Trigonal CsMgBr3 from first principles

This crystal was derived from CsMnCl3 (R-3m) by replacing Mn by Mg, then replacing Cl by Br.

How was it computed?
We optimised the atoms and lattice with plane-wave r2SCAN in VASP, keeping the symmetry. We then ran the hybrid PBE0@PBE (GPAW) on the result. For comparison we relaxed it with PBEsol (VASP) and the machine-learned potential SevenNet-0.

Computing times, on virtual CPUs of a shared server
Method | k-points | One run
r2SCAN (VASP) | 4×4×4 | not given
r2SCAN (GPAW) | 4×4×4 | 38 min on 8 CPUs
PBEsol (VASP) | 4×4×4 | not given
revTPSS (VASP) | 4×4×4 | not given
PBE0@PBE (GPAW) | 2×2×2 | 3.5 min on 4 CPUs
SevenNet-0 | n/a | under 1 s on 1 CPU
One run is the wall time to compute the 15-atom cell from scratch, at fixed geometry with those k-points, plus any analysis of its bands, orbitals and charges, which differs between methods.

The formation energy's elemental references include the Br2 molecule.

Where are the atoms?
The crystal is trigonal, R-3m (No. 166, hexagonal axes), with a = 7.667 Å, c = 28.741 Å. Its sites are Br 18h (0.1746, 0.3491, 0.1098), 9e (0, 1/2, 0); Mg 6c (0, 0, 0.3856), 3b (0, 0, 1/2); Cs 6c (0, 0, 0.2211), 3a (0, 0, 0).

What is known of its stability?
At 0 K, SevenNet-0 finds no imaginary vibration in a supercell of 60 atoms.

What does the calculation predict?
Property | Method and value
Band gap (eV) | r2SCAN gives 4.50, PBE0@PBE gives 5.68, PBEsol gives 3.70
Formation energy (eV/atom) | r2SCAN gives −2.003, PBEsol gives −1.799, SevenNet-0 gives −1.764
Volume per atom (Å³) | r2SCAN gives 32.51, PBEsol gives 31.47, SevenNet-0 gives 33.85
Bulk modulus (GPa) | SevenNet-0 gives 16
Harmonic-mean electron mass (m_e) | r2SCAN gives 0.391, PBEsol gives 0.348
Harmonic-mean hole mass (m_e) | r2SCAN gives 1.29, PBEsol gives 1.16

In r2SCAN the gap is indirect; the valence edge is mainly Br p; the conduction edge is mainly Mg s and Br s.